Cubic Sc2Zr6C from first principles

Sc2Zr6C was modelled from Sc2Zr6N (Fm-3m) by replacing N by C.

The geometry is from r2SCAN (our DFT code, 500 eV cutoff) under symmetry constraints. Values from PBEsol (our DFT code) follow a separate relaxation.

Computing times, on virtual CPUs of a shared AMD EPYC server
Method | k-points | One run
r2SCAN (our DFT code) | 6×6×6 | 28 s on 1 CPU
PBEsol (our DFT code) | 6×6×6 | 21 s on 1 CPU
LAK (VASP) | 6×6×6 | not given
rMS-RPBEl (VASP) | 6×6×6 | not given
HSE06 (our DFT code) | 6×6×6 | 32 s on 6 CPUs
HISS (our DFT code) | 6×6×6 | 37 s on 6 CPUs
One run is the wall time to compute the 9-atom cell from scratch, at fixed geometry with those k-points, plus any analysis of its bands, orbitals and charges, which differs between methods.

The formation energy's elemental references include diamond-cubic C. The resistivity is only the part that phonons cause in a perfect, ordered crystal, by the Boltzmann equation with harmonic phonons and no thermal expansion. In tests, half of 74 compounds measured 1.1 to 2 times r2SCAN's value, or 1.2 to 2.1 times PBEsol's, in part from their defects. A quarter measured more, carbides often several times as much, and a few about a third less than was computed. With a mean free path under about 3 nm a real metal's resistivity begins to saturate. That is left out, and may be why PBEsol puts titanium's and vanadium's about 25% high. Vanadium's is 60% high in r2SCAN, which makes its coupling too strong.

Property | Method and value
Formation energy (eV/atom) | r2SCAN gives −0.166, PBEsol gives −0.154
Volume per atom (Å³) | r2SCAN gives 21.68, PBEsol gives 20.75
Resistivity from phonons at 300 K (mean over directions), in μΩ cm | PBEsol gives 71
Bulk modulus (GPa) | PBEsol gives 96

It has no band gap in r2SCAN, and the states at the Fermi level are mainly Zr d and Sc d. It has none in HSE06 or HISS either.

At 0 K, r2SCAN finds no imaginary vibration in a supercell of 72 atoms, though the hybrid HSE06 in our DFT code finds it unstable, with imaginary vibration at the zone centre (down to 139i cm⁻¹).

data_Sc2Zr6C
_symmetry_space_group_name_H-M 'Fm-3m'
_symmetry_Int_Tables_number 225
_cell_length_a 9.207
_cell_length_b 9.207
_cell_length_c 9.207
_cell_angle_alpha 90
_cell_angle_beta 90
_cell_angle_gamma 90
loop_
_atom_site_label
_atom_site_fract_x
_atom_site_fract_y
_atom_site_fract_z
C1 0 0 0
Sc1 0.25 0.25 0.25
Zr1 0 0 0.2494